Relaxed structures: VGeO4

Films of VGeO4 with (010) faces were cut to different thicknesses. Each has the bulk's composition, and bare surfaces. Indices refer to the conventional cell of the ordered crystal (Cmmm). The in-plane lattice was held at the bulk's, and all atoms relaxed.

The (010) surface of VGeO4 (Cmmm), 6.4 Å film, spin-polarized, relaxed in PBE (GPAW):
12
Lattice="6.4239 0 0 0 2.8907 0 0 0 18.7747" pbc="T T F"
O 3.212 1.445 6.476
V 3.212 0 7.524
O 1.182 0 7.615
O 5.242 0 7.615
Ge 0 1.445 8.013
O 3.212 1.445 8.957
O 0 1.445 9.817
Ge 3.212 1.445 10.762
O 2.03 0 11.16
O 4.394 0 11.16
V 0 0 11.251
O 0 1.445 12.299

The (010) surface of VGeO4 (Cmmm), 9.7 Å film, spin-polarized, relaxed in PBE (GPAW):
18
Lattice="6.4239 0 0 0 2.8907 0 0 0 21.9993" pbc="T T F"
O 3.212 1.445 6.586
O 1.185 0 7.537
O 5.239 0 7.537
V 3.212 0 7.651
Ge 0 1.445 7.88
O 3.212 1.445 9.048
O 0 1.445 9.69
V 0 0 11
O 1.954 0 11
O 4.47 0 11
Ge 3.212 1.445 11
O 0 1.445 12.309
O 3.212 1.445 12.952
Ge 0 1.445 14.119
V 3.212 0 14.348
O 1.185 0 14.463
O 5.239 0 14.463
O 3.212 1.445 15.414

The (010) surface of VGeO4 (Cmmm), 12.9 Å film, spin-polarized, relaxed in PBE (GPAW):
24
Lattice="6.4239 0 0 0 2.8907 0 0 0 25.224" pbc="T T F"
O 3.212 1.445 6.526
O 1.183 0 7.565
V 3.212 0 7.589
O 5.241 0 7.565
Ge 0 1.445 7.936
O 3.212 1.445 8.984
O 0 1.445 9.745
Ge 3.212 1.445 10.886
O 1.965 0 10.963
O 4.459 0 10.963
V 0 0 11.091
O 0 1.445 12.336
O 3.212 1.445 12.888
V 3.212 0 14.133
O 1.247 0 14.261
O 5.177 0 14.261
Ge 0 1.445 14.338
O 3.212 1.445 15.479
O 0 1.445 16.24
Ge 3.212 1.445 17.288
V 0 0 17.635
O 2.029 0 17.659
O 4.395 0 17.659
O 0 1.445 18.698
